Crystal record: ZrTiPt (P4/nmm)

ZrTiPt was built from ZrTiPd (P4/nmm) by replacing Pd by Pt.

Method
Structure relaxed by r2SCAN in our DFT code. Relaxed separately: the hybrid HSE06 (our DFT code), PBEsol (our DFT code) and the machine-learned potential PET-OMat-S.

Computing times, on virtual CPUs of a shared AMD EPYC server
Method | k-points | One run
r2SCAN (our DFT code) | 11×11×4 | 44 s on 1 CPU
r2SCAN (VASP) | 11×11×4 | not given
PBEsol (our DFT code) | 11×11×4 | 33 s on 1 CPU
SCAN (VASP) | 11×11×4 | not given
r2SCAN-L (VASP) | 11×11×4 | not given
HSE03 (our DFT code) | 9×9×3 | 35 s on 4 CPUs
HSE06 (our DFT code) | 9×9×3 | 36 s on 4 CPUs
PET-OMat-S | n/a | under 1 s on 1 CPU
PBEsol+DMFT (w2dynamics) | 12×12×4 | not given
One run is the wall time to compute the 6-atom cell from scratch, at fixed geometry with those k-points, plus any analysis of its bands, orbitals and charges, which differs between methods. DMFT's k-points and times are for primitive cells, which can have fewer atoms, and one run covers its bands and all the iterations of its loop.

HSE06 tends to make a metal's bands too wide and its moments too large, so a GGA is often nearer to measurement. The density of states is a broadened average over interpolated bands, and can be 20% or more from the value at the Fermi level itself.

Properties
Property | Method and value
Formation energy (eV/atom) | r2SCAN gives −0.755, HSE06 gives −0.778, PBEsol gives −0.704, PET-OMat-S gives −0.685
Volume per atom (Å³) | r2SCAN gives 17.97, HSE06 gives 17.86, PBEsol gives 17.50, PET-OMat-S gives 18.12
Bulk modulus (GPa) | HSE06 gives 159, PBEsol gives 161, PET-OMat-S gives 142
Density of states at E_F (states/eV per atom) | r2SCAN gives 0.58, HSE06 gives 0.43, PBEsol gives 0.62
Shear modulus (GPa) | HSE06 gives 60, PBEsol gives 61, PET-OMat-S gives 47
Debye temperature from elasticity (K) | HSE06 gives 309, PBEsol gives 309, PET-OMat-S gives 274
Highest phonon at Γ (cm⁻¹) | r2SCAN gives 302, PBEsol gives 299, PET-OMat-S gives 282

It has no band gap in r2SCAN, and the states at the Fermi level are mainly Ti d and Zr d. It has none in HSE03 or HSE06 either. The force field EAM disagrees on the shear modulus, giving 28 GPa. Dynamical mean-field theory (PBEsol+DMFT in w2dynamics; U = 3.7 eV and J = 0.57 eV on Ti d) describes the paramagnet at 600 K. Such results depend on U and J. The paramagnet is a Fermi liquid. It has a mass enhancement of 1.1 and no large unscreened d moment.

Stability
At 0 K, r2SCAN finds no imaginary vibration at the zone centre.

Structure
The crystal is tetragonal (P4/nmm). Its primitive cell in POSCAR format:
ZrTiPt
1.0
-3.2331 0 0
0 -3.2331 0
0 0 10.3129
Ti Zr Pt
2 2 2
Direct
0.5 0 0.4203
0 0.5 0.5797
0.5 0 0.1041
0 0.5 0.8959
0.5 0 0.7221
0 0.5 0.2779